Crystal record: Si2GeSSe5 (P3m1)

Si2GeSSe5 was derived from Sn2GeSSe5 (P3m1; itself made from SnSe2 by substitution) by replacing Sn by Si.

Method
We optimised the atoms and lattice with plane-wave r2SCAN+rVV10 in our DFT code, keeping the symmetry. We then ran the hybrid HSE06 (our DFT code) on the result. For comparison we relaxed it with rVV10 (our DFT code).

Computing times, on virtual CPUs of a shared AMD EPYC server
Method | k-points | One run
r2SCAN+rVV10 (our DFT code) | 11×11×2 | 90 s on 1 CPU
rVV10 (our DFT code) | 11×11×2 | 62 s on 1 CPU
r2SCAN-L (VASP) | 11×11×2 | not given
r2SCAN (VASP) | 11×11×2 | not given
HSE06 (our DFT code) | 6×6×1 | 80 s on 1 CPU
HSE12 (VASP) | 6×6×1 | not given
One run is the wall time to compute the 9-atom cell from scratch, at fixed geometry with those k-points, plus any analysis of its bands, orbitals and charges, which differs between methods.

The formation energy's elemental references include the S8 molecule.

Structure
{"space_group": "P3m1 (No. 156)", "abc_angstrom": [3.491, 3.491, 18.404], "angles": [90, 90, 120], "sites": [["S", "1a", 0, 0, 0.253], ["Ge", "1b", 0.3333, 0.6667, 0.3274], ["Se", "1c", 0.6667, 0.3333, 0.08], ["Se", "1a", 0, 0, 0.59], ["Se", "1c", 0.6667, 0.3333, 0.4094], ["Se", "1a", 0, 0, 0.9256], ["Se", "1c", 0.6667, 0.3333, 0.7444], ["Si", "1b", 0.3333, 0.6667, 0.0029], ["Si", "1b", 0.3333, 0.6667, 0.6673]]}

Properties
Method | Band gap (eV) | Formation energy (eV/atom) | Volume per atom (Å³) | Bulk modulus (GPa)
r2SCAN+rVV10 | 0.33 | −0.345 | 21.58 | n/a
HSE06 | 0.69 | n/a | n/a | n/a
rVV10 | 0.00 | −0.209 | 22.23 | 39

In r2SCAN+rVV10 the valence edge is mainly Se p; the conduction edge is mainly Ge s, Se p and S p. The hybrid HSE12 in the program VASP disagrees on the band gap, giving 0.99 eV.

Stability
At 0 K, r2SCAN+rVV10 finds no imaginary vibration at the zone centre.